Relaxed structures: HfVO4

A uniaxial stress strained HfVO4 along [010]. Positive strain is tensile. Indices refer to the conventional cell of the ordered crystal (P21/c). On the tetragonal axes of the simpler crystal in which V and Hf aren't told apart, [010] is of the type <100>. The atoms and the rest of the lattice relaxed, so that the only stress is the imposed one.

HfVO4 (P21/c), -1.6% uniaxial strain along [010], spin-polarized, relaxed in PBEsol (VASP):
{"group": "P2_1/c", "cell": {"a": 5.566, "b": 4.617, "c": 5.586, "beta": 113.89}, "sites": [["Hf", "2c", 0, 0, 0.5], ["O", "4e", 0.166, 0.6837, 0.3639], ["O", "4e", 0.3642, 0.2102, 0.6711], ["V", "2b", 0.5, 0, 0]]}

HfVO4 (P21/c), -0.8% uniaxial strain along [010], spin-polarized, relaxed in PBEsol (VASP):
{"group": "P2_1/c", "cell": {"a": 5.544, "b": 4.654, "c": 5.564, "beta": 113.66}, "sites": [["Hf", "2c", 0, 0, 0.5], ["O", "4e", 0.1647, 0.6812, 0.3653], ["O", "4e", 0.3653, 0.208, 0.6702], ["V", "2b", 0.5, 0, 0]]}

HfVO4 (P21/c), +0.8% uniaxial strain along [010], spin-polarized, relaxed in PBEsol (VASP):
{"group": "P2_1/c", "cell": {"a": 5.499, "b": 4.729, "c": 5.519, "beta": 113.23}, "sites": [["Hf", "2c", 0, 0, 0.5], ["O", "4e", 0.1622, 0.6773, 0.3678], ["O", "4e", 0.3673, 0.2041, 0.6686], ["V", "2b", 0.5, 0, 0]]}

HfVO4 (P21/c), +1.6% uniaxial strain along [010], spin-polarized, relaxed in PBEsol (VASP):
{"group": "P2_1/c", "cell": {"a": 5.478, "b": 4.767, "c": 5.497, "beta": 113.02}, "sites": [["Hf", "2c", 0, 0, 0.5], ["O", "4e", 0.1611, 0.6757, 0.369], ["O", "4e", 0.3682, 0.2023, 0.6679], ["V", "2b", 0.5, 0, 0]]}

HfVO4 (P21/c), +1.6% uniaxial strain along [010], other dimensions held, spin-polarized, relaxed in PBEsol (VASP):
{"group": "P2_1/c", "cell": {"a": 5.522, "b": 4.767, "c": 5.542, "beta": 113.45}, "sites": [["Hf", "2c", 0, 0, 0.5], ["O", "4e", 0.1626, 0.6782, 0.3673], ["O", "4e", 0.3668, 0.2034, 0.669], ["V", "2b", 0.5, 0, 0]]}
